Relaxed structures: ScMnNi4

In ScMnNi4, every Ni atom was replaced by Pd, Ir or Pt. Each began in the structure of ScMnNi4, and the atoms and the lattice relaxed within its symmetry.

ScMnNi4 (F-43m), spin-polarized, relaxed in PBEsol (VASP):
{"group": "F-43m", "cell": {"a": 6.677}, "sites": [["Mn", "4c", 0.25, 0.25, 0.25], ["Ni", "16e", 0.1245, 0.1245, 0.6245], ["Sc", "4a", 0, 0, 0]]}

ScMnNi4 (F-43m), spin-polarized, relaxed in rMS-RPBEl (VASP):
{"group": "F-43m", "cell": {"a": 6.751}, "sites": [["Mn", "4c", 0.25, 0.25, 0.25], ["Ni", "16e", 0.1244, 0.1244, 0.6244], ["Sc", "4a", 0, 0, 0]]}

ScMnPd4 (F-43m), spin-polarized, unstable to distortion according to a learned potential, relaxed in PBEsol (VASP):
{"group": "F-43m", "cell": {"a": 7.302}, "sites": [["Mn", "4c", 0.25, 0.25, 0.25], ["Pd", "16e", 0.1247, 0.1247, 0.6247], ["Sc", "4a", 0, 0, 0]]}

ScMnPd4 (F-43m), spin-polarized, unstable to distortion according to a learned potential, relaxed in rMS-RPBEl (VASP):
{"group": "F-43m", "cell": {"a": 7.371}, "sites": [["Mn", "4c", 0.25, 0.25, 0.25], ["Pd", "16e", 0.1246, 0.1246, 0.6246], ["Sc", "4a", 0, 0, 0]]}

ScMnIr4 (F-43m), spin-polarized, not the ground state, unstable to distortion according to a learned potential, relaxed in PBEsol (VASP):
{"group": "F-43m", "cell": {"a": 7.272}, "sites": [["Ir", "16e", 0.1248, 0.1248, 0.6248], ["Mn", "4c", 0.25, 0.25, 0.25], ["Sc", "4a", 0, 0, 0]]}

ScMnIr4 (F-43m), spin-polarized, not the ground state, unstable to distortion according to a learned potential, relaxed in rMS-RPBEl (VASP):
{"group": "F-43m", "cell": {"a": 7.296}, "sites": [["Ir", "16e", 0.1248, 0.1248, 0.6248], ["Mn", "4c", 0.25, 0.25, 0.25], ["Sc", "4a", 0, 0, 0]]}

ScMnPt4 (F-43m), spin-polarized, unstable to distortion according to a learned potential, relaxed in PBEsol (VASP):
{"group": "F-43m", "cell": {"a": 7.366}, "sites": [["Mn", "4c", 0.25, 0.25, 0.25], ["Pt", "16e", 0.1247, 0.1247, 0.6247], ["Sc", "4a", 0, 0, 0]]}

ScMnPt4 (F-43m), spin-polarized, unstable to distortion according to a learned potential, relaxed in rMS-RPBEl (VASP):
{"group": "F-43m", "cell": {"a": 7.395}, "sites": [["Mn", "4c", 0.25, 0.25, 0.25], ["Pt", "16e", 0.1246, 0.1246, 0.6246], ["Sc", "4a", 0, 0, 0]]}

ScMnIr4 (F-43m), held on the lattice of ScMnNi4, spin-polarized, relaxed in r2SCAN (VASP):
{"group": "F-43m", "cell": {"a": 6.734}, "sites": [["Ir", "16e", 0.1248, 0.1248, 0.6248], ["Mn", "4c", 0.25, 0.25, 0.25], ["Sc", "4a", 0, 0, 0]]}

ScMnIr4 (F-43m), held on the lattice of ScMnNi4, spin-polarized, relaxed in PBEsol (VASP):
{"group": "F-43m", "cell": {"a": 6.677}, "sites": [["Ir", "16e", 0.1249, 0.1249, 0.6249], ["Mn", "4c", 0.25, 0.25, 0.25], ["Sc", "4a", 0, 0, 0]]}

ScMnIr4 (F-43m), held on the lattice of ScMnNi4, spin-polarized, relaxed in rMS-RPBEl (VASP):
{"group": "F-43m", "cell": {"a": 6.751}, "sites": [["Ir", "16e", 0.1248, 0.1248, 0.6248], ["Mn", "4c", 0.25, 0.25, 0.25], ["Sc", "4a", 0, 0, 0]]}
